Relaxed structures: AlSb

In AlSb, every Al atom was replaced by Ga or In. Each began in the structure of AlSb, and the atoms and the lattice relaxed within its symmetry.

AlSb (F-43m), relaxed in RPBE (VASP):
{"group": "F-43m", "cell": {"a": 6.282}, "sites": [["Al", "4a", 0, 0, 0], ["Sb", "4d", 0.25, 0.25, 0.75]]}

GaSb (F-43m), relaxed in RPBE (VASP):
{"group": "F-43m", "cell": {"a": 6.287}, "sites": [["Ga", "4a", 0, 0, 0], ["Sb", "4d", 0.25, 0.25, 0.75]]}

InSb (F-43m), relaxed in RPBE (VASP):
{"group": "F-43m", "cell": {"a": 6.716}, "sites": [["In", "4a", 0, 0, 0], ["Sb", "4d", 0.25, 0.25, 0.75]]}

GaSb (F-43m), held on the lattice of AlSb, relaxed in RPBE (VASP):
{"group": "F-43m", "cell": {"a": 6.282}, "sites": [["Ga", "4a", 0, 0, 0], ["Sb", "4d", 0.25, 0.25, 0.75]]}
